Relaxed structures: CrB2

In CrB2, every B atom was replaced by C, Al or Ga. Each began in the structure of CrB2, and the atoms and the lattice relaxed within its symmetry.

CrB2 (P6/mmm), spin-polarized, relaxed in LDA (GPAW):
{"group": "P6/mmm", "cell": {"a": 2.946, "c": 2.86}, "sites": [["B", "2d", "1/3", "2/3", 0.5], ["Cr", "1a", 0, 0, 0]]}

CrC2 (P6/mmm), spin-polarized, not the ground state, unstable to distortion according to a learned potential, relaxed in PBEsol (VASP):
{"group": "P6/mmm", "cell": {"a": 2.559, "c": 4.069}, "sites": [["C", "2d", "1/3", "2/3", 0.5], ["Cr", "1a", 0, 0, 0]]}

CrC2 (P6/mmm), spin-polarized, not the ground state, unstable to distortion according to a learned potential, relaxed in LDA (GPAW) (doubtful):
{"group": "P6/mmm", "cell": {"a": 2.481, "c": 4.314}, "sites": [["C", "2d", "1/3", "2/3", 0.5], ["Cr", "1a", 0, 0, 0]]}

CrC2 (P6/mmm), spin-polarized, not the ground state, unstable to distortion according to a learned potential, relaxed in OFR2 (VASP):
{"group": "P6/mmm", "cell": {"a": 2.57, "c": 4.171}, "sites": [["C", "2d", "1/3", "2/3", 0.5], ["Cr", "1a", 0, 0, 0]]}

CrAl2 (P6/mmm), unstable to distortion according to a learned potential, relaxed in PBEsol (VASP):
{"group": "P6/mmm", "cell": {"a": 4.265, "c": 2.568}, "sites": [["Al", "2d", "1/3", "2/3", 0.5], ["Cr", "1a", 0, 0, 0]]}

CrAl2 (P6/mmm), unstable to distortion according to a learned potential, relaxed in LDA (GPAW):
{"group": "P6/mmm", "cell": {"a": 4.228, "c": 2.548}, "sites": [["Al", "2d", "1/3", "2/3", 0.5], ["Cr", "1a", 0, 0, 0]]}

CrAl2 (P6/mmm), unstable to distortion according to a learned potential, relaxed in OFR2 (VASP):
{"group": "P6/mmm", "cell": {"a": 4.259, "c": 2.557}, "sites": [["Al", "2d", "1/3", "2/3", 0.5], ["Cr", "1a", 0, 0, 0]]}

CrGa2 (P6/mmm), spin-polarized, unstable to distortion according to a learned potential, relaxed in LDA (GPAW) (doubtful):
{"group": "P6/mmm", "cell": {"a": 4.252, "c": 2.525}, "sites": [["Cr", "1a", 0, 0, 0], ["Ga", "2d", "1/3", "2/3", 0.5]]}

CrGa2 (P6/mmm), spin-polarized, unstable to distortion according to a learned potential, relaxed in r2SCAN (GPAW):
{"group": "P6/mmm", "cell": {"a": 4.333, "c": 2.858}, "sites": [["Cr", "1a", 0, 0, 0], ["Ga", "2d", "1/3", "2/3", 0.5]]}

CrGa2 (P6/mmm), spin-polarized, unstable to distortion according to a learned potential, relaxed in OFR2 (VASP):
{"group": "P6/mmm", "cell": {"a": 4.278, "c": 2.809}, "sites": [["Cr", "1a", 0, 0, 0], ["Ga", "2d", "1/3", "2/3", 0.5]]}

CrC2 (P6/mmm), held on the lattice of CrB2, spin-polarized, relaxed in LDA (GPAW):
{"group": "P6/mmm", "cell": {"a": 2.946, "c": 2.86}, "sites": [["C", "2d", "1/3", "2/3", 0.5], ["Cr", "1a", 0, 0, 0]]}

CrC2 (P6/mmm), held on the lattice of CrB2, spin-polarized, relaxed in OFR2 (VASP):
{"group": "P6/mmm", "cell": {"a": 2.977, "c": 3.023}, "sites": [["C", "2d", "1/3", "2/3", 0.5], ["Cr", "1a", 0, 0, 0]]}
